Relaxed structures: In3Al4As4Sb3

In In3Al4As4Sb3, one Al atom in 12 (site 4 of 4) was replaced by Mg or Ge. All runs used one cell of 42 atoms, in which the atoms and the lattice relaxed.

In3Al4As4Sb3 (Cm), relaxed in r2SCAN:
{"group": "Cm", "cell": {"a": 7.429, "b": 4.288, "c": 24.69, "beta": 95.75}, "sites": [["Al", "2a", 0.0066, 0, 0.0197], ["Al", "2a", 0.0707, 0.5, 0.7122], ["Al", "2a", 0.2165, 0.5, 0.1495], ["Al", "2a", 0.4263, 0, 0.2788], ["As", "2a", 0.04, 0, 0.1202], ["As", "2a", 0.1742, 0, 0.5225], ["As", "2a", 0.25, 0.5, 0.2498], ["As", "2a", 0.4594, 0, 0.3784], ["In", "2a", 0.1384, 0, 0.4152], ["In", "2a", 0.2893, 0, 0.8677], ["In", "2a", 0.3532, 0.5, 0.5594], ["Sb", "2a", 0.1067, 0.5, 0.8201], ["Sb", "2a", 0.3273, 0, 0.9819], ["Sb", "2a", 0.3915, 0.5, 0.6747]]}

In3Al4As4Sb3 (Cm), relaxed in PBEsol:
{"group": "Cm", "cell": {"a": 7.407, "b": 4.275, "c": 24.646, "beta": 95.74}, "sites": [["Al", "2a", 0.0068, 0, 0.0203], ["Al", "2a", 0.0706, 0.5, 0.7117], ["Al", "2a", 0.2165, 0.5, 0.1495], ["Al", "2a", 0.4263, 0, 0.2786], ["As", "2a", 0.0402, 0, 0.1206], ["As", "2a", 0.1741, 0, 0.5223], ["As", "2a", 0.2501, 0.5, 0.25], ["As", "2a", 0.4594, 0, 0.3785], ["In", "2a", 0.1383, 0, 0.415], ["In", "2a", 0.2896, 0, 0.8685], ["In", "2a", 0.353, 0.5, 0.5588], ["Sb", "2a", 0.1066, 0.5, 0.82], ["Sb", "2a", 0.3273, 0, 0.9821], ["Sb", "2a", 0.3913, 0.5, 0.6741]]}

In3Al4As4Sb3 (started in Cm), relaxed in HSE06:
{"group": "R3m", "cell": {"a": 4.288, "c": 73.647}, "sites": [["Al", "3a", 0, 0, 0.0065], ["Al", "3a", 0, 0, 0.4263], ["Al", "3a", 0, 0, 0.5708], ["Al", "3a", 0, 0, 0.7164], ["As", "3a", 0, 0, 0.04], ["As", "3a", 0, 0, 0.1743], ["As", "3a", 0, 0, 0.4596], ["As", "3a", 0, 0, 0.7499], ["In", "3a", 0, 0, 0.1385], ["In", "3a", 0, 0, 0.2892], ["In", "3a", 0, 0, 0.8533], ["Sb", "3a", 0, 0, 0.3272], ["Sb", "3a", 0, 0, 0.6068], ["Sb", "3a", 0, 0, 0.8916]]}

Mg substituting for Al (site 4 of 4) in In3Al4As4Sb3 (Cm), 1 in 12, relaxed in r2SCAN:
42
Lattice="-6.4185 3.7057 0.0015 6.4185 3.7057 -0.0029 -2.1311 -1.2304 -24.7851" pbc="T T T"
Sb -6.394 3.707 -24.386
Sb -2.126 3.727 -24.388
Sb 2.138 3.705 -24.382
In -6.397 3.695 -21.582
In -2.138 3.73 -21.583
In 2.13 3.701 -21.577
Sb -2.128 1.242 -20.443
Sb 2.142 1.239 -20.3
Sb 0.004 4.941 -20.3
Mg -2.134 1.239 -17.688
Al 2.144 1.238 -17.583
Al 0.005 4.944 -17.583
Sb -4.321 2.501 -16.638
Sb 0.054 2.502 -16.639
Sb -2.134 6.125 -16.64
In -4.297 2.485 -13.825
In 0.026 2.485 -13.826
In -2.136 6.153 -13.826
As -0.012 0.012 -12.9
As -2.135 3.689 -12.9
As 2.16 3.717 -12.902
In -0.002 0.004 -10.27
In -2.137 3.702 -10.27
In 2.146 3.71 -10.271
As 2.142 1.236 -9.362
As 0.002 4.943 -9.362
As -2.137 1.236 -9.348
Al -2.138 1.236 -6.907
Al -4.277 4.942 -6.916
Al 0.002 4.943 -6.917
As -4.278 2.472 -6.19
As 0.003 2.472 -6.197
As -2.138 6.176 -6.191
Al -4.279 2.472 -3.728
Al 0.002 2.472 -3.738
Al -2.138 6.176 -3.73
As 0.001 0.005 -3.004
As -2.134 3.703 -3.004
As 2.138 3.705 -3.007
Al 0.002 0.011 -0.54
Al -2.129 3.702 -0.54
Al 2.137 3.704 -0.543

Mg substituting for Al (site 4 of 4) in In3Al4As4Sb3 (Cm), 1 in 12, relaxed in PBEsol:
42
Lattice="-6.3958 3.6924 0.0014 6.396 3.6928 -0.0027 -2.1242 -1.2264 -24.7037" pbc="T T T"
Sb -6.371 3.691 -24.299
Sb -2.121 3.714 -24.301
Sb 2.128 3.69 -24.299
In -6.37 3.681 -21.511
In -2.129 3.721 -21.512
In 2.116 3.683 -21.509
Sb -2.124 1.235 -20.386
Sb 2.135 1.233 -20.229
Sb 0.004 4.925 -20.229
Mg -2.127 1.233 -17.644
Al 2.136 1.233 -17.523
Al 0.004 4.926 -17.523
Sb -4.301 2.489 -16.577
Sb 0.048 2.489 -16.578
Sb -2.127 6.108 -16.579
In -4.282 2.477 -13.778
In 0.027 2.478 -13.78
In -2.127 6.131 -13.78
As -0.013 0.013 -12.859
As -2.127 3.675 -12.859
As 2.154 3.705 -12.861
In -0.002 0.005 -10.238
In -2.128 3.689 -10.238
In 2.139 3.697 -10.239
As -2.13 1.232 -9.321
As 2.135 1.232 -9.336
As 0.003 4.926 -9.336
Al -2.13 1.232 -6.879
Al -4.261 4.924 -6.889
Al 0.003 4.926 -6.89
As -4.262 2.464 -6.174
As 0.004 2.464 -6.183
As -2.129 6.154 -6.175
Al -4.264 2.463 -3.712
Al 0.002 2.463 -3.724
Al -2.13 6.154 -3.713
As 0.001 0.006 -2.999
As -2.127 3.69 -2.999
As 2.13 3.691 -3.001
Al 0.001 0.012 -0.537
Al -2.121 3.688 -0.537
Al 2.126 3.689 -0.539

Mg substituting for Al (site 4 of 4) in In3Al4As4Sb3 (Cm), 1 in 12, relaxed in HSE06:
42
Lattice="-6.4186 3.7054 -0.0012 6.4189 3.7059 0.0024 -2.1465 -1.2393 -24.766" pbc="T T T"
Sb -6.417 3.692 -24.364
Sb -2.15 3.714 -24.363
Sb 2.119 3.694 -24.361
In -6.405 3.696 -21.562
In -2.14 3.722 -21.561
In 2.117 3.692 -21.561
Sb -2.146 1.231 -20.412
Sb -4.28 4.938 -20.27
Sb -0.002 4.942 -20.269
Mg -2.145 1.232 -17.654
Al 2.135 1.232 -17.552
Al -0.005 4.938 -17.552
Sb -4.333 2.495 -16.632
Sb 0.043 2.495 -16.632
Sb -2.145 6.117 -16.63
In -4.305 2.481 -13.821
In 0.018 2.481 -13.821
In -2.143 6.148 -13.82
As -0.02 0.007 -12.898
As -2.143 3.685 -12.898
As 2.151 3.712 -12.898
In -0.007 0.001 -10.268
In -2.142 3.699 -10.268
In 2.141 3.706 -10.268
As 2.138 1.234 -9.36
As -0.002 4.94 -9.36
As -2.143 1.233 -9.349
Al -2.141 1.234 -6.905
Al 2.139 1.235 -6.913
Al -0.001 4.94 -6.913
As -4.281 2.47 -6.188
As 0 2.47 -6.192
As -2.14 6.174 -6.187
Al -4.28 2.47 -3.725
Al 0.001 2.471 -3.732
Al 4.279 2.47 -3.723
As -0.001 0.004 -3
As -2.136 3.703 -3
As 2.136 3.704 -2.998
Al -0.002 0.006 -0.536
Al -2.135 3.7 -0.536
Al 2.131 3.7 -0.534

Ge substituting for Al (site 4 of 4) in In3Al4As4Sb3 (Cm), 1 in 12, relaxed in r2SCAN:
42
Lattice="-6.4533 3.7263 0.0005 6.4529 3.7256 -0.001 -2.1481 -1.2402 -24.5647" pbc="T T T"
Sb 0.002 0.004 -24.146
Sb -2.147 3.726 -24.146
Sb 2.158 3.73 -24.144
In -6.441 3.723 -21.34
In -2.148 3.738 -21.34
In 2.148 3.724 -21.338
Sb -2.145 1.245 -20.168
Sb 2.155 1.244 -20.169
Sb 0.003 4.97 -20.169
Ge -2.149 1.243 -17.484
Al 2.153 1.243 -17.532
Al 0.001 4.969 -17.532
Sb -4.331 2.503 -16.554
Sb 0.032 2.503 -16.555
Sb -2.149 6.176 -16.555
In -4.296 2.48 -13.693
In -0.007 2.48 -13.693
In 4.302 2.491 -13.694
As -6.45 3.724 -12.82
As -2.151 3.73 -12.821
As 2.147 3.724 -12.821
In -0.001 0 -10.167
In -2.152 3.725 -10.167
In 2.15 3.725 -10.168
As -2.152 1.242 -9.285
As 2.15 1.241 -9.287
As -0.001 4.968 -9.287
Al -2.151 1.242 -6.828
Al 2.151 1.242 -6.83
Al 0 4.968 -6.83
As -4.302 2.485 -6.141
As 0.001 2.485 -6.142
As 4.303 2.484 -6.142
Al -4.302 2.484 -3.675
Al 0.001 2.484 -3.676
Al 4.302 2.484 -3.676
As -6.453 3.726 -2.967
As -2.151 3.727 -2.968
As 2.152 3.727 -2.967
Al 0.001 0 -0.509
Al -2.151 3.727 -0.509
Al 2.153 3.727 -0.509

Ge substituting for Al (site 4 of 4) in In3Al4As4Sb3 (Cm), 1 in 12, relaxed in PBEsol:
42
Lattice="-6.4343 3.7156 0.0008 6.4337 3.7145 -0.0015 -2.1401 -1.2356 -24.4605" pbc="T T T"
Sb 0.003 0.006 -24.043
Sb -2.138 3.715 -24.043
Sb 2.155 3.721 -24.041
In -6.423 3.714 -21.253
In -2.14 3.725 -21.253
In 2.146 3.716 -21.25
Sb -2.137 1.243 -20.079
Sb 2.149 1.241 -20.091
Sb 0.004 4.956 -20.091
Al 2.147 1.239 -17.462
Al 0.001 4.955 -17.462
Ge -2.142 1.24 -17.406
Sb -4.315 2.495 -16.477
Sb 0.031 2.495 -16.478
Sb -2.143 6.161 -16.478
In -4.281 2.473 -13.632
In -0.008 2.472 -13.632
In 4.289 2.486 -13.633
As -6.429 3.713 -12.765
As -2.145 3.721 -12.766
As 2.14 3.713 -12.766
In -0.001 0 -10.121
In -2.146 3.715 -10.121
In 2.144 3.715 -10.121
As 2.144 1.238 -9.25
As -0.001 4.953 -9.25
As -2.145 1.238 -9.249
Al -2.143 1.239 -6.791
Al 2.146 1.239 -6.793
Al 0.001 4.954 -6.793
As -4.288 2.478 -6.122
As 0.002 2.478 -6.122
As 4.291 2.477 -6.123
Al -4.289 2.478 -3.655
Al 0.001 2.477 -3.655
Al 4.29 2.477 -3.657
As -6.434 3.715 -2.964
As -2.145 3.716 -2.965
As 2.147 3.716 -2.965
Al -6.433 3.715 -0.508
Al -2.145 3.717 -0.508
Al 2.149 3.717 -0.508
